Relaxed structures: Ti4V2C3N3

In Ti4V2C3N3, one V atom in 8 (next to 4 C and 2 N) was replaced by Cr or Fe. All runs used one cell of 48 atoms, in which the atoms and the lattice relaxed.

Ti4V2C3N3 (P4mm), relaxed in PBEsol:
{"group": "P4mm", "cell": {"a": 2.954, "c": 12.669}, "sites": [["C", "1a", 0, 0, 0.6662], ["C", "1b", 0.5, 0.5, 0.1663], ["C", "1b", 0.5, 0.5, 0.832], ["N", "1a", 0, 0, 0.0019], ["N", "1a", 0, 0, 0.3334], ["N", "1b", 0.5, 0.5, 0.4994], ["Ti", "1a", 0, 0, 0.5022], ["Ti", "1a", 0, 0, 0.8314], ["Ti", "1b", 0.5, 0.5, 0.0005], ["Ti", "1b", 0.5, 0.5, 0.3301], ["V", "1a", 0, 0, 0.1687], ["V", "1b", 0.5, 0.5, 0.6679]]}

Cr substituting for V (next to 4 C and 2 N) in Ti4V2C3N3 (P4mm), 1 in 8, relaxed in PBEsol (doubtful: the cells may differ in a second way, such as a distortion that only some of them made, so their differences needn't come from the stated change):
48
Lattice="0 5.9075 0 -5.9128 0 0.0004 2.9554 2.9538 12.6513" pbc="T T T"
Ti -4.432 1.475 2.123
Ti -1.473 1.475 2.117
C -2.954 2.952 2.114
C 0.003 2.952 2.113
Ti -4.435 4.429 2.117
Ti -1.477 4.429 2.136
C -2.954 5.905 2.114
C 0.003 5.906 2.113
C -4.432 1.475 4.211
C -1.475 1.475 4.213
V -2.954 2.95 4.192
V 0.001 2.953 4.19
C -4.433 4.429 4.214
C -1.476 4.429 4.211
V -2.954 5.907 4.192
V 0.001 5.904 4.19
Ti -4.434 1.475 6.272
Ti -1.482 1.475 6.29
N -2.953 2.952 6.326
N 0.003 2.952 6.328
Ti -4.425 4.429 6.292
Ti -1.474 4.429 6.278
N -2.953 5.905 6.326
N 0.003 5.905 6.328
N -1.472 4.429 8.431
N 1.482 4.429 8.429
N -1.472 7.383 8.429
N 1.479 7.383 8.426
Ti -2.957 2.948 8.468
Ti 0.012 2.942 8.461
Ti -2.957 5.91 8.468
Ti 0.012 5.915 8.461
C -2.96 2.948 10.535
C 0.002 2.951 10.538
V -1.331 4.429 10.519
V 1.59 4.429 10.511
C -2.96 5.91 10.535
C 0.002 5.906 10.538
V -1.582 7.383 10.51
Cr 1.305 7.383 10.486
N -1.473 4.429 12.608
N 1.481 4.429 12.613
Ti -2.957 5.91 12.634
Ti 0.009 5.913 12.644
N -1.473 7.383 12.613
N 1.478 7.383 12.601
Ti -2.957 8.856 12.634
Ti 0.009 8.852 12.644

Cr substituting for V (next to 4 C and 2 N) in Ti4V2C3N3 (P4mm), 1 in 8, relaxed in r2SCAN (doubtful: the cells may differ in a second way, such as a distortion that only some of them made, so their differences needn't come from the stated change):
48
Lattice="0 5.9454 0 -5.9537 0 0.0008 2.9752 2.9727 12.7648" pbc="T T T"
Ti -1.481 1.484 2.146
C -2.974 2.971 2.127
C 0.003 2.97 2.127
Ti -4.468 4.457 2.147
C -2.974 5.943 2.127
C 0.003 5.944 2.127
Ti -4.461 1.484 2.151
Ti -1.488 4.457 2.166
V -2.975 2.969 4.221
V 0.002 2.972 4.219
V -2.975 5.945 4.221
V 0.002 5.942 4.219
C -4.463 1.484 4.25
C -1.486 1.484 4.253
C -4.464 4.457 4.254
C -1.486 4.457 4.252
Ti -4.469 1.484 6.31
Ti -1.498 1.484 6.328
Ti -4.45 4.457 6.33
Ti -1.479 4.457 6.317
N -2.973 2.972 6.39
N 0.002 2.971 6.393
N -2.973 5.943 6.39
N 0.002 5.943 6.393
Ti 0.015 2.958 8.548
N -1.482 4.457 8.508
N 1.491 4.457 8.5
Ti 0.015 5.956 8.548
N -1.482 7.43 8.501
N 1.49 7.43 8.495
Ti -2.979 2.966 8.558
Ti -2.979 5.948 8.558
C -2.981 2.968 10.631
C -0.002 2.972 10.632
V -1.296 4.457 10.617
V 1.643 4.457 10.606
C -2.981 5.946 10.631
C -0.002 5.943 10.632
V -1.641 7.43 10.606
Cr 1.273 7.43 10.581
N -1.482 4.457 12.72
N 1.491 4.457 12.729
Ti -2.98 5.948 12.746
N -1.484 7.43 12.729
N 1.485 7.43 12.719
Ti -2.98 8.912 12.746
Ti 0.011 5.953 12.762
Ti 0.011 8.907 12.762

Fe substituting for V (next to 4 C and 2 N) in Ti4V2C3N3 (P4mm), 1 in 8, spin-polarized, relaxed in PBEsol:
48
Lattice="0 5.9014 0 -5.9014 0 0 2.9507 2.9507 12.6895" pbc="T T T"
Ti -2.945 2.964 0.001
Ti -0.015 2.963 0.001
N -1.48 4.428 0.014
Ti -2.945 5.894 0.001
Ti -0.015 5.893 0.001
Ti -4.431 1.478 2.135
Ti -1.48 1.478 2.139
C -2.955 2.953 2.136
C -0.005 2.953 2.136
Ti -4.43 4.429 2.139
C -2.955 5.904 2.136
C -0.004 5.904 2.136
Ti -1.48 4.428 2.171
C -4.431 1.478 4.225
C -1.48 1.478 4.241
V -0.003 2.947 4.219
V -2.961 2.952 4.219
C -4.431 4.428 4.241
C -1.48 4.429 4.247
V -2.956 5.909 4.219
V 0.001 5.905 4.219
Ti -4.43 1.478 6.282
Ti -1.48 1.478 6.323
Ti -1.48 4.429 6.322
Ti 1.471 4.428 6.323
N -2.954 2.954 6.356
N -0.005 2.954 6.356
N -2.954 5.903 6.356
N -0.005 5.903 6.356
N 1.471 7.379 8.405
Ti -2.966 2.942 8.507
Ti 0.006 2.942 8.507
N -1.48 4.429 8.476
N 1.471 4.429 8.47
Ti -2.966 5.915 8.507
Ti 0.006 5.915 8.507
N -1.48 7.379 8.47
Fe 1.472 7.371 10.541
C -2.963 2.945 10.581
C 0.003 2.945 10.581
V -1.48 4.434 10.569
V 1.47 4.422 10.554
C -2.962 5.91 10.581
C 0.002 5.91 10.581
V -1.479 7.386 10.554
N -1.48 4.429 12.655
N 1.471 4.429 12.67
N -1.48 7.379 12.67
